Relaxed structures: Al3NO3

One point defect at a time was put into Al3NO3: N vacancy; Al vacancy (next to 6 O). The perfect cell has 56 atoms. Its lattice was held, and the atoms relaxed.

A neutral N vacancy in Al3NO3 (R-3m), 56-atom cell, spin-polarized, relaxed in PBEsol (VASP):
{"group": "R3m", "cell": {"a": 11.259, "c": 13.998}, "sites": [["Al", "3a", 0, 0, 0.1335], ["Al", "3a", 0, 0, 0.5013], ["Al", "3a", 0, 0, 0.8675], ["Al", "9b", 0.0013, 0.5006, 0.8669], ["Al", "9b", 0.0835, 0.1669, 0.6668], ["Al", "9b", 0.164, 0.082, 0.3362], ["Al", "9b", 0.1677, 0.3355, 0.8327], ["Al", "9b", 0.1677, 0.3355, 0.4661], ["Al", "18c", 0.0002, 0.25, 0.9998], ["N", "3a", 0, 0, 0.7375], ["N", "9b", 0.0004, 0.5002, 0.262], ["N", "9b", 0.167, 0.3341, 0.0705], ["O", "9b", 0.0798, 0.1596, 0.4192], ["O", "9b", 0.0884, 0.1768, 0.9151], ["O", "9b", 0.1587, 0.0794, 0.583], ["O", "9b", 0.1781, 0.0891, 0.0805], ["O", "18c", 0.0089, 0.2545, 0.7506], ["O", "18c", 0.092, 0.4169, 0.9164]]}
